Relaxed structures: InAl2AsSb2

In InAl2AsSb2, every Sb atom was replaced by P or Bi. Each began in the structure of InAl2AsSb2, and the atoms and the lattice relaxed within its symmetry.

InAl2AsSb2 (P3m1), relaxed in optB86b-vdW (VASP):
{"group": "P3m1", "cell": {"a": 4.353, "c": 10.745}, "sites": [["Al", "1b", "1/3", "2/3", 0.6607], ["Al", "1c", "2/3", "1/3", 0.3257], ["As", "1a", 0, 0, 0.263], ["In", "1a", 0, 0, 0.0154], ["Sb", "1b", "1/3", "2/3", 0.9089], ["Sb", "1c", "2/3", "1/3", 0.5761]]}

InAl2AsSb2 (P3m1), relaxed in MS1 (VASP):
{"group": "P3m1", "cell": {"a": 4.345, "c": 10.73}, "sites": [["Al", "1b", "1/3", "2/3", 0.6615], ["Al", "1c", "2/3", "1/3", 0.326], ["As", "1a", 0, 0, 0.2614], ["In", "1a", 0, 0, 0.0142], ["Sb", "1b", "1/3", "2/3", 0.9102], ["Sb", "1c", "2/3", "1/3", 0.5766]]}

InAl2AsSb2 (P3m1), relaxed in PBE0 (our DFT code):
{"group": "P3m1", "cell": {"a": 4.329, "c": 10.68}, "sites": [["Al", "1b", "1/3", "2/3", 0.6611], ["Al", "1c", "2/3", "1/3", 0.3266], ["As", "1a", 0, 0, 0.262], ["In", "1a", 0, 0, 0.0145], ["Sb", "1b", "1/3", "2/3", 0.9092], ["Sb", "1c", "2/3", "1/3", 0.5766]]}

InAl2AsP2 (P3m1), relaxed in MS1 (VASP):
{"group": "P3m1", "cell": {"a": 4.032, "c": 9.884}, "sites": [["Al", "1b", "1/3", "2/3", 0.6604], ["Al", "1c", "2/3", "1/3", 0.3455], ["As", "1a", 0, 0, 0.2627], ["In", "1a", 0, 0, 0.9961], ["P", "1b", "1/3", "2/3", 0.8993], ["P", "1c", "2/3", "1/3", 0.5861]]}

InAl2AsP2 (P3m1), relaxed in PBE0 (our DFT code):
{"group": "P3m1", "cell": {"a": 4.018, "c": 9.839}, "sites": [["Al", "1b", "1/3", "2/3", 0.6603], ["Al", "1c", "2/3", "1/3", 0.3455], ["As", "1a", 0, 0, 0.2625], ["In", "1a", 0, 0, 0.9953], ["P", "1b", "1/3", "2/3", 0.8997], ["P", "1c", "2/3", "1/3", 0.5867]]}

InAl2AsP2 (P3m1), relaxed in HSE06 (our DFT code):
{"group": "P3m1", "cell": {"a": 4.02, "c": 9.844}, "sites": [["Al", "1b", "1/3", "2/3", 0.6603], ["Al", "1c", "2/3", "1/3", 0.3456], ["As", "1a", 0, 0, 0.2626], ["In", "1a", 0, 0, 0.9953], ["P", "1b", "1/3", "2/3", 0.8996], ["P", "1c", "2/3", "1/3", 0.5867]]}

InAl2AsP2 (P3m1), relaxed in LDA (CP2K):
{"group": "P3m1", "cell": {"a": 3.984, "c": 9.754}, "sites": [["Al", "1b", "1/3", "2/3", 0.6602], ["Al", "1c", "2/3", "1/3", 0.3451], ["As", "1a", 0, 0, 0.2628], ["In", "1a", 0, 0, 0.9957], ["P", "1b", "1/3", "2/3", 0.8996], ["P", "1c", "2/3", "1/3", 0.5866]]}

InAl2AsBi2 (P3m1), relaxed in PBEsol (our DFT code):
{"group": "P3m1", "cell": {"a": 4.404, "c": 10.925}, "sites": [["Al", "1b", "1/3", "2/3", 0.6607], ["Al", "1c", "2/3", "1/3", 0.3207], ["As", "1a", 0, 0, 0.2635], ["Bi", "1b", "1/3", "2/3", 0.9106], ["Bi", "1c", "2/3", "1/3", 0.5728], ["In", "1a", 0, 0, 0.0217]]}

InAl2AsBi2 (P3m1), relaxed in optB86b-vdW (VASP):
{"group": "P3m1", "cell": {"a": 4.432, "c": 11.006}, "sites": [["Al", "1b", "1/3", "2/3", 0.6604], ["Al", "1c", "2/3", "1/3", 0.3215], ["As", "1a", 0, 0, 0.2639], ["Bi", "1b", "1/3", "2/3", 0.9098], ["Bi", "1c", "2/3", "1/3", 0.5731], ["In", "1a", 0, 0, 0.0213]]}

InAl2AsBi2 (P3m1), relaxed in MS1 (VASP):
{"group": "P3m1", "cell": {"a": 4.418, "c": 10.988}, "sites": [["Al", "1b", "1/3", "2/3", 0.6612], ["Al", "1c", "2/3", "1/3", 0.3217], ["As", "1a", 0, 0, 0.2622], ["Bi", "1b", "1/3", "2/3", 0.9111], ["Bi", "1c", "2/3", "1/3", 0.5735], ["In", "1a", 0, 0, 0.0203]]}

InAl2AsBi2 (P3m1), relaxed in HSE06 (our DFT code):
{"group": "P3m1", "cell": {"a": 4.413, "c": 10.938}, "sites": [["Al", "1b", "1/3", "2/3", 0.6608], ["Al", "1c", "2/3", "1/3", 0.3222], ["As", "1a", 0, 0, 0.2626], ["Bi", "1b", "1/3", "2/3", 0.9103], ["Bi", "1c", "2/3", "1/3", 0.5738], ["In", "1a", 0, 0, 0.0202]]}

InAl2AsBi2 (P3m1), relaxed in LDA (CP2K):
{"group": "P3m1", "cell": {"a": 4.364, "c": 10.788}, "sites": [["Al", "1b", "1/3", "2/3", 0.6605], ["Al", "1c", "2/3", "1/3", 0.3217], ["As", "1a", 0, 0, 0.2633], ["Bi", "1b", "1/3", "2/3", 0.9105], ["Bi", "1c", "2/3", "1/3", 0.5739], ["In", "1a", 0, 0, 0.02]]}

InAl2AsBi2 (P3m1), held on the lattice of InAl2AsSb2, relaxed in r2SCAN (our DFT code):
{"group": "P3m1", "cell": {"a": 4.339, "c": 10.681}, "sites": [["Al", "1b", "1/3", "2/3", 0.6598], ["Al", "1c", "2/3", "1/3", 0.3204], ["As", "1a", 0, 0, 0.2654], ["Bi", "1b", "1/3", "2/3", 0.9097], ["Bi", "1c", "2/3", "1/3", 0.5729], ["In", "1a", 0, 0, 0.0218]]}

InAl2AsBi2 (P3m1), held on the lattice of InAl2AsSb2, relaxed in PBEsol (our DFT code):
{"group": "P3m1", "cell": {"a": 4.325, "c": 10.648}, "sites": [["Al", "1b", "1/3", "2/3", 0.6597], ["Al", "1c", "2/3", "1/3", 0.3191], ["As", "1a", 0, 0, 0.2663], ["Bi", "1b", "1/3", "2/3", 0.91], ["Bi", "1c", "2/3", "1/3", 0.5721], ["In", "1a", 0, 0, 0.0227]]}

InAl2AsBi2 (P3m1), held on the lattice of InAl2AsSb2, relaxed in MS1 (VASP):
{"group": "P3m1", "cell": {"a": 4.348, "c": 10.717}, "sites": [["Al", "1b", "1/3", "2/3", 0.6606], ["Al", "1c", "2/3", "1/3", 0.3207], ["As", "1a", 0, 0, 0.2642], ["Bi", "1b", "1/3", "2/3", 0.9107], ["Bi", "1c", "2/3", "1/3", 0.5736], ["In", "1a", 0, 0, 0.0202]]}

InAl2AsBi2 (P3m1), held on the lattice of InAl2AsSb2, relaxed in HSE06 (our DFT code):
{"group": "P3m1", "cell": {"a": 4.335, "c": 10.672}, "sites": [["Al", "1b", "1/3", "2/3", 0.6599], ["Al", "1c", "2/3", "1/3", 0.3209], ["As", "1a", 0, 0, 0.2649], ["Bi", "1b", "1/3", "2/3", 0.9098], ["Bi", "1c", "2/3", "1/3", 0.5733], ["In", "1a", 0, 0, 0.0211]]}

InAl2AsBi2 (P3m1), held on the lattice of InAl2AsSb2, relaxed in LDA (CP2K):
{"group": "P3m1", "cell": {"a": 4.292, "c": 10.551}, "sites": [["Al", "1b", "1/3", "2/3", 0.6596], ["Al", "1c", "2/3", "1/3", 0.3204], ["As", "1a", 0, 0, 0.2657], ["Bi", "1b", "1/3", "2/3", 0.9099], ["Bi", "1c", "2/3", "1/3", 0.5732], ["In", "1a", 0, 0, 0.0211]]}
